Relaxed structures: BiFeO3

In BiFeO3, every Bi atom was replaced by Ti, Ru or La. Each began in the structure of BiFeO3, and the atoms and the lattice relaxed within its symmetry.

LaFeO3 (R3m), spin-polarized, unstable to distortion according to a learned potential, relaxed in PBE (VASP):
{"group": "R3m", "cell": {"a": 5.57, "c": 6.93}, "sites": [["Fe", "3a", 0, 0, 0.0441], ["La", "3a", 0, 0, 0.5165], ["O", "9b", 0.1721, 0.3442, 0.9041]]}
